Hg2Cd2Se2TeS (P1)

This crystal was built from MgCdSeTe (Cc) by replacing 50% of the Te by S in an ordered pattern, then replacing Mg by Hg.

How was it computed?
Our DFT code relaxed the cell in r2SCAN, with our DFT code's soft PAW datasets, plane waves to 500 eV, Gaussian smearing of 0.02 eV. A copy was also relaxed with the hybrid HSE06 (our DFT code) and PBEsol (our DFT code).

Computing times, on virtual CPUs of a shared AMD EPYC server
Method | k-points | One run
r2SCAN (our DFT code) | 5×5×4 | 3.1 min on 1 CPU
r2SCAN (VASP) | 5×5×4 | not given
PBEsol (our DFT code) | 5×5×4 | 2 min on 1 CPU
mBEEF (VASP) | 5×5×4 | not given
r2SCAN+D3(BJ) (our DFT code) | 5×5×4 | 2 min on 2 CPUs
HSE06 (our DFT code) | 3×3×2 | 1.9 min on 1 CPU
HISS (our DFT code) | 3×3×2 | 2.2 min on 1 CPU
One run is the wall time to compute the 8-atom cell from scratch, at fixed geometry with those k-points, plus any analysis of its bands, orbitals and charges, which differs between methods. Semilocal runs correct the energies, forces and stresses of HSE06 (our DFT code) and HISS (our DFT code) for a coarse k-mesh, and a single run's time leaves them out.

Spin-orbit coupling is left out of the properties listed below, though the crystal holds Hg and Te. The formation energy's elemental references include the S8 molecule. The HSE06 k-mesh is coarse, which can put its gap about 0.05 eV off.

What does the calculation predict?
Property | r2SCAN | HSE06 | PBEsol
Band gap (eV) | 0.26 | 0.72 | 0.00
Formation energy (eV/atom) | −0.464 | −0.494 | −0.350
Volume per atom (Å³) | 29.71 | 29.73 | 28.93
Bulk modulus (GPa) | n/a | n/a | 50
Harmonic-mean electron mass (m_e) | n/a | 0.063 | n/a
Harmonic-mean hole mass (m_e) | n/a | 0.17 | n/a

The r2SCAN gap is so narrow that the bands may be crossed or inverted. The hybrid HISS in our DFT code disagrees on the band gap, giving 1.10 eV.

What is known of its stability?
At 0 K, r2SCAN finds no imaginary vibration at the zone centre.

Where are the atoms?
The crystal is triclinic (P1). Its primitive cell in POSCAR format:
Hg2Cd2Se2TeS
1.0
4.3769 -4.3789 -0.0128
4.3814 4.3834 -0.0042
-4.3792 0.0038 6.2019
Hg Se Cd S Te
2 2 2 1 1
Direct
0.9016 0.1387 0.0072
0.1394 0.866 0.4935
0.012 0.7586 0.7497
0.7634 0.0096 0.2507
0.6347 0.395 0.4783
0.3754 0.6522 0.0202
0.2633 0.5095 0.249
0.5122 0.2723 0.7498